Relaxed structures: YZr2N3

Films of YZr2N3 with (001) faces were cut to different thicknesses. Each has the bulk's composition, and bare surfaces. The in-plane lattice was held at the bulk's, and all atoms relaxed.

YZr2N3 (I4/mmm), relaxed in r2SCAN+D3(BJ):
{"group": "I4/mmm", "cell": {"a": 3.3, "c": 13.962}, "sites": [["N", "2b", 0, 0, 0.5], ["N", "4e", 0, 0, 0.1711], ["Y", "2a", 0, 0, 0], ["Zr", "4e", 0, 0, 0.3323]]}

The (001) surface of YZr2N3 (I4/mmm), 7.0 Å film, relaxed in r2SCAN:
6
Lattice="3.3114 0 0 0 3.3114 0 0 0 17.7571" pbc="T T F"
N 1.656 1.656 6.464
Zr 0 0 6.666
N 0 0 8.879
Y 1.656 1.656 8.879
Zr 0 0 11.091
N 1.656 1.656 11.293

The (001) surface of YZr2N3 (I4/mmm), 7.0 Å film, relaxed in PBEsol:
6
Lattice="3.2858 0 0 0 3.2858 0 0 0 17.7571" pbc="T T F"
N 1.643 1.643 6.478
Zr 0 0 6.684
N 0 0 8.879
Y 1.643 1.643 8.879
Zr 0 0 11.073
N 1.643 1.643 11.279

The (001) surface of YZr2N3 (I4/mmm), 7.0 Å film, relaxed in r2SCAN+D3(BJ):
6
Lattice="3.2998 0 0 0 3.2998 0 0 0 17.7571" pbc="T T F"
N 1.65 1.65 6.464
Zr 0 0 6.667
N 0 0 8.879
Y 1.65 1.65 8.879
Zr 0 0 11.09
N 1.65 1.65 11.293

The (001) surface of YZr2N3 (I4/mmm), 13.9 Å film, relaxed in r2SCAN:
12
Lattice="3.3114 0 0 0 3.3114 0 0 0 24.7089" pbc="T T F"
N 1.656 1.656 6.47
Zr 0 0 6.629
N 0 0 8.774
Y 1.656 1.656 8.884
Zr 0 0 11.197
N 1.656 1.656 11.286
N 0 0 13.423
Zr 1.656 1.656 13.512
Y 0 0 15.825
N 1.656 1.656 15.935
Zr 1.656 1.656 18.08
N 0 0 18.239

The (001) surface of YZr2N3 (I4/mmm), 13.9 Å film, relaxed in PBEsol:
12
Lattice="3.2858 0 0 0 3.2858 0 0 0 24.7089" pbc="T T F"
N 1.643 1.643 6.509
Zr 0 0 6.675
N 0 0 8.812
Y 1.643 1.643 8.91
Zr 0 0 11.201
N 1.643 1.643 11.29
N 0 0 13.419
Zr 1.643 1.643 13.508
Y 0 0 15.799
N 1.643 1.643 15.897
Zr 1.643 1.643 18.034
N 0 0 18.2

The (001) surface of YZr2N3 (I4/mmm), 13.9 Å film, relaxed in r2SCAN+D3(BJ):
12
Lattice="3.2998 0 0 0 3.2998 0 0 0 24.7089" pbc="T T F"
N 1.65 1.65 6.479
Zr 0 0 6.641
N 0 0 8.784
Y 1.65 1.65 8.895
Zr 0 0 11.198
N 1.65 1.65 11.288
N 0 0 13.421
Zr 1.65 1.65 13.511
Y 0 0 15.814
N 1.65 1.65 15.924
Zr 1.65 1.65 18.068
N 0 0 18.23

The (001) surface of YZr2N3 (I4/mmm), 20.9 Å film, relaxed in r2SCAN:
18
Lattice="3.3114 0 0 0 3.3114 0 0 0 31.6607" pbc="T T F"
N 1.656 1.656 6.45
Zr 0 0 6.604
N 0 0 8.73
Y 1.656 1.656 8.874
Zr 0 0 11.188
N 1.656 1.656 11.255
N 0 0 13.432
Zr 1.656 1.656 13.478
Y 0 0 15.83
N 1.656 1.656 15.83
N 0 0 18.229
Zr 1.656 1.656 18.183
N 1.656 1.656 20.406
Zr 0 0 20.473
Y 1.656 1.656 22.787
N 0 0 22.931
Zr 0 0 25.057
N 1.656 1.656 25.21

The (001) surface of YZr2N3 (I4/mmm), 20.9 Å film, relaxed in PBEsol:
18
Lattice="3.2858 0 0 0 3.2858 0 0 0 31.6607" pbc="T T F"
N 1.643 1.643 6.52
Zr 0 0 6.681
N 0 0 8.803
Y 1.643 1.643 8.927
Zr 0 0 11.222
N 1.643 1.643 11.287
N 0 0 13.453
Zr 1.643 1.643 13.504
Y 0 0 15.83
N 1.643 1.643 15.83
N 0 0 18.208
Zr 1.643 1.643 18.156
Zr 0 0 20.439
N 1.643 1.643 20.374
Y 1.643 1.643 22.733
N 0 0 22.858
Zr 0 0 24.979
N 1.643 1.643 25.14

The (001) surface of YZr2N3 (I4/mmm), 20.9 Å film, relaxed in r2SCAN+D3(BJ):
18
Lattice="3.2998 0 0 0 3.2998 0 0 0 31.6607" pbc="T T F"
N 1.65 1.65 6.472
Zr 0 0 6.628
N 0 0 8.753
Y 1.65 1.65 8.896
Zr 0 0 11.2
N 1.65 1.65 11.269
N 0 0 13.441
Zr 1.65 1.65 13.488
Y 0 0 15.83
N 1.65 1.65 15.83
N 0 0 18.22
Zr 1.65 1.65 18.172
N 1.65 1.65 20.391
Zr 0 0 20.461
Y 1.65 1.65 22.765
N 0 0 22.907
Zr 0 0 25.033
N 1.65 1.65 25.189
